Relaxed structures: HfSe2

Shear strain was applied to HfSe2 between [11-20] and [0001]. The strain is the decrease of the right angle between them, in hundredths of a radian. Only the atoms relaxed in the strained cells.

HfSe2 (P-3m1), +3% shear strain between [11-20] and [0001], relaxed in PBE+D3(BJ) (VASP):
{"group": "P-1", "cell": {"a": 3.715, "b": 3.715, "c": 6.079, "alpha": 90.86, "beta": 90.86, "gamma": 119.99}, "sites": [["Hf", "1a", 0, 0, 0], ["Se", "2i", 0.3453, 0.6785, 0.2605]]}

HfSe2 (P-3m1), +4.5% shear strain between [11-20] and [0001], relaxed in PBE+D3(BJ) (VASP):
{"group": "P-1", "cell": {"a": 3.715, "b": 3.715, "c": 6.08, "alpha": 91.29, "beta": 91.29, "gamma": 119.99}, "sites": [["Hf", "1a", 0, 0, 0], ["Se", "2i", 0.3514, 0.6845, 0.2605]]}
